Relaxed structures: CrNbCSi

Hydrostatic pressure was applied to CrNbCSi. The atoms and the lattice relaxed at each pressure.

CrNbCSi (R3m), at 1.5 GPa, spin-polarized, relaxed in PBEsol (VASP):
{"group": "R3m", "cell": {"a": 2.961, "c": 19.127}, "sites": [["C", "3a", 0, 0, 0.7596], ["Cr", "3a", 0, 0, 0.4743], ["Nb", "3a", 0, 0, 0.0235], ["Si", "3a", 0, 0, 0.2426]]}

CrNbCSi (R3m), at 3 GPa, spin-polarized, relaxed in PBEsol (VASP):
{"group": "R3m", "cell": {"a": 2.952, "c": 19.097}, "sites": [["C", "3a", 0, 0, 0.7596], ["Cr", "3a", 0, 0, 0.4745], ["Nb", "3a", 0, 0, 0.0234], ["Si", "3a", 0, 0, 0.2425]]}

CrNbCSi (R3m), at 4.5 GPa, spin-polarized, relaxed in PBEsol (VASP):
{"group": "R3m", "cell": {"a": 2.944, "c": 19.068}, "sites": [["C", "3a", 0, 0, 0.7596], ["Cr", "3a", 0, 0, 0.4747], ["Nb", "3a", 0, 0, 0.0233], ["Si", "3a", 0, 0, 0.2424]]}
